Relaxed structures: V2O5

The amount of Sn in V2O5 was varied, by putting it in place of one V atom in cells of 28 and 14 atoms. In each cell the atoms and the lattice relaxed.

V2O5 (Pmmn), relaxed in PBE+D3(BJ):
{"group": "Pmmn", "origin": 2, "cell": {"a": 3.545, "b": 11.595, "c": 4.404}, "sites": [["O", "2a", 0.25, 0.25, 0.9967], ["O", "4e", 0.25, 0.1053, 0.5277], ["O", "4e", 0.25, 0.5688, 0.0039], ["V", "4e", 0.25, 0.1022, 0.8873]]}

Sn substituting for V in V2O5 (Pmmn), 12.5% Sn, spin-polarized, relaxed in PBE+D3(BJ):
28
Lattice="-0.0238 4.1554 3.5654 0.0238 -4.1554 3.5654 12.1489 -0.063 0" pbc="T T T"
O 6.146 -0.077 1.452
V 7.868 -0.493 1.589
O 9.874 -0.037 1.625
O 4.376 -2.029 1.734
V 4.418 -0.44 1.657
O 2.283 -0.025 1.795
V 10.331 -3.748 3.387
O 10.374 -2.154 3.387
O 1.774 -1.966 3.387
O 8.234 -0.042 3.387
O 4.264 0.079 3.387
O 12.049 0.062 3.387
V 1.582 0.428 3.387
V 10.22 0.398 3.387
O 10.229 1.979 3.387
O 1.687 2.085 3.387
O 4.376 -2.029 5.04
O 2.283 -0.025 4.979
V 4.418 -0.44 5.117
O 9.874 -0.037 5.15
O 7.854 -2.08 5.156
V 7.868 -0.493 5.185
O 7.83 2.075 5.184
O 6.146 -0.077 5.322
O 3.874 -0.129 6.952
O 8.314 -0.071 6.952
O 11.944 -0.117 6.952
Sn 1.79 0.143 6.952

Sn substituting for V in V2O5 (Pmmn), 25% Sn, spin-polarized, relaxed in PBE+D3(BJ):
14
Lattice="0 0 -3.6469 0.0224 -4.0766 0 -12.326 0.0656 0" pbc="T T T"
O -9.802 -4.005 -2.006
O -2.343 -3.998 -2.006
O -7.806 -1.961 -2.006
O -4.345 -1.965 -2.006
V -7.796 -0.362 -2.006
V -4.324 -0.375 -2.006
O -6.066 0.03 -2.006
O -0.243 -4.001 -0.182
Sn -10.545 -3.932 -0.182
V -1.934 -3.612 -0.182
O -1.944 -2.012 -0.182
O -10.676 -1.907 -0.182
O -8.179 -0.021 -0.182
O -3.958 0.011 -0.182
